Crystal record: KNa2Mn2F7 (I4/mmm)

The starting structure is that of RbK2Mn2F7 (I4/mmm), with K replaced by Na, and Rb replaced by K.

Method
VASP relaxed the atoms and the lattice in PBE+U, with PBE PAW potentials (F, Na_pv, K_sv, Mn_pv), a 520 eV cutoff, Gaussian smearing of 0.05 eV, U = 3.9 eV on Mn d and 4×4×4 k-points along the computed cell's own vectors. r2SCAN was run once at that geometry, with no U, from the same starting spins. The spins are collinear and spin–orbit coupling is left out, so no moment has an orbital part. An atom's moment is the part within a sphere round it, so the atoms' moments needn't add up to the cell's. In a test, such moments on V to Ni lay typically 0.2 to 0.4 μB from measured ordered moments. In a test, a search of spin orders like the one below ended with antiparallel spins for three in four known antiferromagnets, and with parallel ones for seven in eight ferromagnets.

Computing times, on virtual CPUs of a shared Intel Xeon server
Method | k-points | Work | Runs | Total CPU time
PBE+U (VASP) | 4×4×4 | 1 cell of 24 atoms, relaxed | 8 | 3.7 h
r2SCAN (VASP) | 4×4×4 | 1 cell of 24 atoms, fixed geometry | 1 | 1.7 h
A total includes any relaxation, mostly from another method's geometry, and further runs for band edges, spin states, other properties or references, whose cells and meshes can differ.

A machine-learned potential finds that the relaxed structure, once disturbed, distorts and gains about 37 meV per atom or more. The PBE+U formation energy is against the pure elements, each relaxed by the same method but with no U on Mn. It includes the fitted corrections of Wang et al. (2021) that the Materials Project uses: −0.462 eV for each F and −1.668 eV for each Mn. In a test on known compounds, such values lay typically 0.05 eV per atom from measured enthalpies, and over 0.18 in one case of ten. It doesn't show whether the crystal is stable against other compounds.

Results
Property | Method and value
Net spin moment of the 24-atom cell | PBE+U gives 0.00 μB, r2SCAN gives 0.00 μB
Formation energy | PBE+U gives −2.949 eV/atom
Volume | PBE+U gives 15.21 Å³ per atom

In PBE+U the state given has antiparallel spins that cancel, and a gap at the computed k-points. Its spins started with sizes of 5 μB on Mn. The cell was doubled to hold this order. The crystal was first relaxed from a start with parallel spins, and two other patterns of signs were then tried at that geometry. The lower lay 20 meV per atom of Mn below the first state, so it was relaxed in its turn and is the one given. The first had parallel spins, with a net moment of 20.00 μB for this cell. An order that wasn't tried may lie lower. The relaxation kept the symmetry of the atoms and their starting spins. Any distortions of under 0.02 Å were then averaged out.

Structure
The crystal is tetragonal (I4/mmm). Its 24-atom cell in fractional coordinates:
a, b, c = 5.984, 5.984, 10.625 Å; α, β, γ = 73.64°, 90°, 90°
F 0.75 0.855 0.79
F 0.25 0.855 0.79
F 0.5 0.2929 0.4141
F 0.5 0.7071 0.5859
F 0 0 0
F 0.75 0.145 0.21
F 0.25 0.145 0.21
F 0.25 0.355 0.79
F 0.75 0.355 0.79
F 0 0.7929 0.4141
F 0 0.2071 0.5859
F 0.5 0.5 0
F 0.25 0.645 0.21
F 0.75 0.645 0.21
Na 0.5 0.1865 0.627
Na 0.5 0.8135 0.373
Na 0 0.6865 0.627
Na 0 0.3135 0.373
K 0.5 0 0
K 0 0.5 0
Mn 0.5 0.6059 0.7881
Mn 0.5 0.3941 0.2119
Mn 0 0.1059 0.7881
Mn 0 0.8941 0.2119

Spin moments in μB, in the same order of atoms:
PBE+U: 0.00 0.00 −0.03 0.03 0.00 0.00 0.00 0.00 0.00 0.03 −0.03 0.00 0.00 0.00 0.00 0.00 0.00 0.00 0.00 0.00 4.65 −4.65 −4.65 4.65
r2SCAN: 0.00 0.00 −0.04 0.04 0.00 0.00 0.00 0.00 0.00 0.04 −0.04 0.00 0.00 0.00 0.00 0.00 0.00 0.00 0.00 0.00 4.58 −4.58 −4.58 4.58